Relaxed structures: K2O

In K2O, every K atom was replaced by Cu or Rb. Each began in the structure of K2O, and the atoms and the lattice relaxed within its symmetry.

K2O (Fm-3m), relaxed in r2SCAN (our DFT code):
{"group": "Fm-3m", "cell": {"a": 6.364}, "sites": [["K", "8c", 0.25, 0.25, 0.25], ["O", "4a", 0, 0, 0]]}

K2O (Fm-3m), relaxed in AM05 (VASP):
{"group": "Fm-3m", "cell": {"a": 6.404}, "sites": [["K", "8c", 0.25, 0.25, 0.25], ["O", "4a", 0, 0, 0]]}

K2O (Fm-3m), relaxed in r2SCAN+D4 (VASP):
{"group": "Fm-3m", "cell": {"a": 6.351}, "sites": [["K", "8c", 0.25, 0.25, 0.25], ["O", "4a", 0, 0, 0]]}

K2O (Fm-3m), relaxed in rMS-RPBEl (VASP):
{"group": "Fm-3m", "cell": {"a": 6.604}, "sites": [["K", "8c", 0.25, 0.25, 0.25], ["O", "4a", 0, 0, 0]]}

Cu2O (Fm-3m), unstable to distortion according to a learned potential, relaxed in r2SCAN (our DFT code):
{"group": "Fm-3m", "cell": {"a": 5.092}, "sites": [["Cu", "8c", 0.25, 0.25, 0.25], ["O", "4a", 0, 0, 0]]}

Cu2O (Fm-3m), unstable to distortion according to a learned potential, relaxed in PBEsol (GPAW):
{"group": "Fm-3m", "cell": {"a": 5.08}, "sites": [["Cu", "8c", 0.25, 0.25, 0.25], ["O", "4a", 0, 0, 0]]}

Cu2O (Fm-3m), unstable to distortion according to a learned potential, relaxed in AM05 (VASP):
{"group": "Fm-3m", "cell": {"a": 5.072}, "sites": [["Cu", "8c", 0.25, 0.25, 0.25], ["O", "4a", 0, 0, 0]]}

Cu2O (Fm-3m), unstable to distortion according to a learned potential, relaxed in r2SCAN+D4 (VASP):
{"group": "Fm-3m", "cell": {"a": 5.08}, "sites": [["Cu", "8c", 0.25, 0.25, 0.25], ["O", "4a", 0, 0, 0]]}

Cu2O (Fm-3m), unstable to distortion according to a learned potential, relaxed in rMS-RPBEl (VASP):
{"group": "Fm-3m", "cell": {"a": 5.134}, "sites": [["Cu", "8c", 0.25, 0.25, 0.25], ["O", "4a", 0, 0, 0]]}

Cu2O (Fm-3m), unstable to distortion according to a learned potential, relaxed in HSE06 (our DFT code):
{"group": "Fm-3m", "cell": {"a": 5.122}, "sites": [["Cu", "8c", 0.25, 0.25, 0.25], ["O", "4a", 0, 0, 0]]}

Cu2O (Fm-3m), unstable to distortion according to a learned potential, relaxed in LDA (CP2K):
{"group": "Fm-3m", "cell": {"a": 5.025}, "sites": [["Cu", "8c", 0.25, 0.25, 0.25], ["O", "4a", 0, 0, 0]]}

Rb2O (Fm-3m), relaxed in r2SCAN (our DFT code):
{"group": "Fm-3m", "cell": {"a": 6.749}, "sites": [["O", "4a", 0, 0, 0], ["Rb", "8c", 0.25, 0.25, 0.25]]}

Rb2O (Fm-3m), relaxed in AM05 (VASP):
{"group": "Fm-3m", "cell": {"a": 6.775}, "sites": [["O", "4a", 0, 0, 0], ["Rb", "8c", 0.25, 0.25, 0.25]]}

Rb2O (Fm-3m), relaxed in r2SCAN+D4 (VASP):
{"group": "Fm-3m", "cell": {"a": 6.738}, "sites": [["O", "4a", 0, 0, 0], ["Rb", "8c", 0.25, 0.25, 0.25]]}

Rb2O (Fm-3m), relaxed in rMS-RPBEl (VASP):
{"group": "Fm-3m", "cell": {"a": 6.994}, "sites": [["O", "4a", 0, 0, 0], ["Rb", "8c", 0.25, 0.25, 0.25]]}

Rb2O (Fm-3m), relaxed in LDA (CP2K):
{"group": "Fm-3m", "cell": {"a": 6.576}, "sites": [["O", "4a", 0, 0, 0], ["Rb", "8c", 0.25, 0.25, 0.25]]}

Rb2O (Fm-3m), held on the lattice of K2O, relaxed in r2SCAN (our DFT code):
{"group": "Fm-3m", "cell": {"a": 6.364}, "sites": [["O", "4a", 0, 0, 0], ["Rb", "8c", 0.25, 0.25, 0.25]]}

Rb2O (Fm-3m), held on the lattice of K2O, relaxed in PBEsol (GPAW):
{"group": "Fm-3m", "cell": {"a": 6.334}, "sites": [["O", "4a", 0, 0, 0], ["Rb", "8c", 0.25, 0.25, 0.25]]}

Rb2O (Fm-3m), held on the lattice of K2O, relaxed in AM05 (VASP):
{"group": "Fm-3m", "cell": {"a": 6.404}, "sites": [["O", "4a", 0, 0, 0], ["Rb", "8c", 0.25, 0.25, 0.25]]}

Rb2O (Fm-3m), held on the lattice of K2O, relaxed in r2SCAN+D4 (VASP):
{"group": "Fm-3m", "cell": {"a": 6.35}, "sites": [["O", "4a", 0, 0, 0], ["Rb", "8c", 0.25, 0.25, 0.25]]}

Rb2O (Fm-3m), held on the lattice of K2O, relaxed in rMS-RPBEl (VASP):
{"group": "Fm-3m", "cell": {"a": 6.605}, "sites": [["O", "4a", 0, 0, 0], ["Rb", "8c", 0.25, 0.25, 0.25]]}

Rb2O (Fm-3m), held on the lattice of K2O, relaxed in HSE06 (our DFT code):
{"group": "Fm-3m", "cell": {"a": 6.396}, "sites": [["O", "4a", 0, 0, 0], ["Rb", "8c", 0.25, 0.25, 0.25]]}

Rb2O (Fm-3m), held on the lattice of K2O, relaxed in LDA (CP2K):
{"group": "Fm-3m", "cell": {"a": 6.189}, "sites": [["O", "4a", 0, 0, 0], ["Rb", "8c", 0.25, 0.25, 0.25]]}
